Relaxed structures: MgCu6Al

One point defect at a time was put into MgCu6Al: Cu vacancy (site 1 of 2); Mg-on-Cu antisite (site 1 of 2); Mg-on-Cu antisite (site 2 of 2). The perfect cell has 24 atoms. Its lattice was held, and the atoms relaxed.

MgCu6Al (P-6m2), relaxed in PBEsol:
{"group": "P-6m2", "cell": {"a": 5.187, "c": 4.233}, "sites": [["Al", "1d", "1/3", "2/3", 0.5], ["Cu", "3j", 0.5013, 0.0026, 0], ["Cu", "3k", 0.3444, 0.1722, 0.5], ["Mg", "1a", 0, 0, 0]]}

A neutral Cu vacancy (site 1 of 2) in MgCu6Al (P-6m2), 24-atom cell, relaxed in r2SCAN:
23
Lattice="-2.6015 -4.506 4.245 5.203 0 4.245 -2.6015 4.506 4.245" pbc="T T T"
Cu 1.341 0.755 2.189
Mg -2.516 -4.347 4.234
Cu -1.297 2.25 4.223
Mg -0.095 -0.153 4.256
Cu 2.606 -0.002 4.267
Cu 1.269 2.201 4.261
Al -2.576 -1.502 6.328
Cu -3.827 0.794 6.325
Cu 1.328 0.767 6.349
Cu -2.585 2.967 6.301
Cu 1.266 -3.72 6.385
Cu 0 -1.588 6.41
Al 2.615 -1.524 6.407
Cu -1.349 0.764 6.35
Cu 3.882 0.763 6.367
Al -0.007 3.008 6.367
Cu 2.601 2.972 6.386
Cu 1.235 -2.236 8.525
Cu -2.574 0.007 8.503
Mg -0.016 0.009 8.49
Cu 2.554 0.049 8.455
Cu -1.293 2.226 8.477
Cu 1.33 2.306 8.474

A neutral Cu vacancy (site 1 of 2) in MgCu6Al (P-6m2), 24-atom cell, relaxed in PBEsol:
23
Lattice="-2.5934 -4.4919 4.2333 5.1869 0 4.2333 -2.5934 4.4919 4.2333" pbc="T T T"
Cu 1.339 0.751 2.182
Mg -2.508 -4.33 4.225
Mg -0.097 -0.155 4.242
Cu -1.293 2.246 4.209
Cu 1.265 2.195 4.247
Cu 2.596 -0.003 4.257
Al -2.565 -1.502 6.303
Cu -3.816 0.79 6.311
Cu -1.343 0.761 6.332
Cu 1.323 0.764 6.331
Cu 3.867 0.762 6.35
Cu -2.574 2.956 6.284
Al -0.006 2.998 6.35
Cu 1.263 -3.71 6.368
Cu 0.002 -1.583 6.389
Al 2.612 -1.52 6.397
Cu 2.593 2.964 6.369
Cu 2.545 0.054 8.433
Cu 1.226 -2.231 8.5
Cu -2.567 0.01 8.478
Mg -0.016 0.009 8.467
Cu -1.292 2.218 8.456
Cu 1.325 2.299 8.453

A neutral Mg-on-Cu antisite (site 1 of 2) in MgCu6Al (P-6m2), 24-atom cell, relaxed in r2SCAN:
24
Lattice="-2.6015 -4.506 4.245 5.203 0 4.245 -2.6015 4.506 4.245" pbc="T T T"
Cu 1.326 0.746 2.142
Mg -1.213 -2.304 4.245
Cu 2.612 0.048 4.227
Mg 0.044 0.08 4.286
Cu -1.338 2.22 4.263
Al 2.559 -1.464 6.28
Cu 2.595 2.938 6.346
Cu -2.585 2.985 6.348
Cu 1.246 -3.687 6.35
Cu -0.004 -1.522 6.406
Cu -1.387 0.764 6.385
Cu 1.355 0.79 6.389
Cu 3.887 0.76 6.367
Al 0.018 2.993 6.367
Al -2.656 -1.484 6.455
Mg 2.554 4.427 8.448
Cu -1.271 -2.251 8.489
Cu 1.3 -2.251 8.503
Cu -2.603 -0.066 8.528
Mg -0.016 0.009 8.49
Cu 2.599 0 8.477
Cu 1.314 2.227 8.491
Cu -1.245 2.287 8.452
Cu 1.316 0.765 10.574

A neutral Mg-on-Cu antisite (site 1 of 2) in MgCu6Al (P-6m2), 24-atom cell, relaxed in PBEsol:
24
Lattice="-2.5934 -4.4919 4.2333 5.1869 0 4.2333 -2.5934 4.4919 4.2333" pbc="T T T"
Cu 1.323 0.745 2.138
Mg -1.209 -2.297 4.233
Cu 2.604 0.049 4.216
Mg 0.044 0.077 4.272
Cu -1.334 2.212 4.251
Cu 1.245 -3.676 6.334
Al 2.55 -1.458 6.262
Cu 3.874 0.758 6.35
Cu 2.586 2.93 6.33
Cu -2.577 2.974 6.329
Al 0.016 2.985 6.35
Al -2.649 -1.479 6.438
Cu -0.005 -1.517 6.389
Cu -1.381 0.76 6.366
Cu 1.349 0.787 6.37
Cu -1.241 2.277 8.429
Mg 2.549 4.416 8.428
Cu -1.268 -2.245 8.467
Cu 1.293 -2.244 8.48
Cu -2.592 -0.064 8.505
Mg -0.014 0.008 8.467
Cu 2.59 0.002 8.454
Cu 1.31 2.221 8.466
Cu 1.312 0.763 10.544

A neutral Mg-on-Cu antisite (site 2 of 2) in MgCu6Al (P-6m2), 24-atom cell, relaxed in r2SCAN:
24
Lattice="-2.6015 -4.506 4.245 5.203 0 4.245 -2.6015 4.506 4.245" pbc="T T T"
Mg 0.039 -0.037 0.095
Cu 1.302 0.764 2.158
Cu 1.297 -2.242 4.227
Mg -0.011 0.006 4.245
Cu -1.321 2.23 4.23
Cu -1.292 -2.289 4.252
Cu -2.592 0.029 4.26
Cu 2.59 -0.002 4.263
Cu -0.01 -1.509 6.332
Cu 1.365 0.806 6.345
Al -0.063 2.913 6.341
Mg 1.239 -3.719 6.367
Al -2.594 -1.506 6.367
Al 2.649 -1.402 6.394
Cu -3.871 0.764 6.357
Cu -1.363 0.761 6.366
Cu 3.863 0.8 6.369
Cu -2.617 2.921 6.389
Cu 2.606 2.97 6.378
Mg 0.051 -0.015 8.395
Cu -1.265 -2.243 8.483
Cu 1.315 -2.245 8.522
Cu -2.601 -0.017 8.458
Cu 1.288 2.261 8.49

A neutral Mg-on-Cu antisite (site 2 of 2) in MgCu6Al (P-6m2), 24-atom cell, relaxed in PBEsol:
24
Lattice="-2.5934 -4.4919 4.2333 5.1869 0 4.2333 -2.5934 4.4919 4.2333" pbc="T T T"
Mg 0.037 -0.035 0.09
Cu 1.296 0.76 2.151
Cu -1.286 -2.282 4.24
Cu 1.291 -2.235 4.214
Cu -2.584 0.03 4.248
Mg -0.011 0.006 4.233
Cu -1.318 2.223 4.219
Cu 2.581 -0.001 4.252
Mg 1.234 -3.707 6.35
Al -2.585 -1.502 6.35
Cu -0.011 -1.502 6.316
Cu -3.856 0.763 6.34
Cu -1.358 0.758 6.348
Cu 1.359 0.802 6.33
Al -0.062 2.903 6.323
Al 2.642 -1.398 6.376
Cu 3.851 0.797 6.352
Cu -2.609 2.914 6.37
Cu 2.598 2.958 6.36
Cu -2.594 -0.017 8.434
Mg 0.049 -0.014 8.377
Cu -1.26 -2.237 8.46
Cu 1.311 -2.237 8.499
Cu 1.284 2.253 8.467
